Tetragonal Ca2CrNiO6 from first principles

Ca2CrNiO6 was derived from Ca2MnCoO6 (P4/mmm; itself made from SrFeO3 by substitution) by replacing Co by Ni, then replacing Mn by Cu, then replacing Cu by Cr.

Method
VASP relaxed the cell in PBEsol, with PBE PAW potentials (O, Ca_sv, Cr_pv, Ni), a 520 eV cutoff, Gaussian smearing of 0.1 eV. A copy was also relaxed with the machine-learned potential PET-OMat-S.

Computing times, on virtual CPUs of a shared server
Method | k-points | One run
PBEsol (VASP) | 8×8×4 | 3.8 min on 2 CPUs
PET-OMat-S | n/a | under 1 s on 1 CPU
One run is the wall time to compute the 10-atom cell from scratch, at fixed geometry with those k-points, plus any analysis of its bands, orbitals and charges, which differs between methods.

A machine-learned potential finds that this structure, once disturbed, distorts and gains at least 105 meV per atom. The density of states is a broadened average over interpolated bands, and can be 20% or more from the value at the Fermi level itself. PBEsol often misses the gap of magnetic compounds like this one. The spins were started parallel, and another order may lie lower.

Structure
{"space_group": "P4/mmm (No. 123)", "abc_angstrom": [3.746, 3.746, 7.271], "angles": [90, 90, 90], "sites": [["O", "2h", 0.5, 0.5, 0.2471], ["O", "2f", 0, 0.5, 0], ["O", "2e", 0, 0.5, 0.5], ["Ca", "2g", 0, 0, 0.2734], ["Cr", "1c", 0.5, 0.5, 0], ["Ni", "1d", 0.5, 0.5, 0.5]]}

Stability
At 0 K, PET-OMat-S finds it unstable, with imaginary vibration at the zone centre (down to 293i cm⁻¹).

Properties
Property | PBEsol | PET-OMat-S
Formation energy (eV/atom) | −2.096 | n/a
Spin moment per atom (μB) | 0.08 | n/a
Volume per atom (Å³) | 10.20 | 11.07
Bulk modulus (GPa) | n/a | 128
Density of states at E_F (states/eV per atom) | 0.45 | n/a

It has no band gap in PBEsol, and the states at the Fermi level are mainly Cr d, O p and Ni d.